Relaxed structures: Fe6PtNi

In Fe6PtNi, every Pt atom was replaced by Co or Cu. Each began in the structure of Fe6PtNi, and the atoms and the lattice relaxed within its symmetry.

Fe6PtNi (P4/mmm), spin-polarized, relaxed in PBE (VASP):
{"group": "P4/mmm", "cell": {"a": 4.009, "c": 6.166}, "sites": [["Fe", "1c", 0.5, 0.5, 0], ["Fe", "1d", 0.5, 0.5, 0.5], ["Fe", "4i", 0, 0.5, 0.2385], ["Ni", "1a", 0, 0, 0], ["Pt", "1b", 0, 0, 0.5]]}

Fe6CoNi (P4/mmm), held on the lattice of Fe6PtNi, spin-polarized, relaxed in PBE (VASP):
{"group": "P4/mmm", "cell": {"a": 4.01, "c": 6.164}, "sites": [["Co", "1b", 0, 0, 0.5], ["Fe", "1c", 0.5, 0.5, 0], ["Fe", "1d", 0.5, 0.5, 0.5], ["Fe", "4i", 0, 0.5, 0.253], ["Ni", "1a", 0, 0, 0]]}
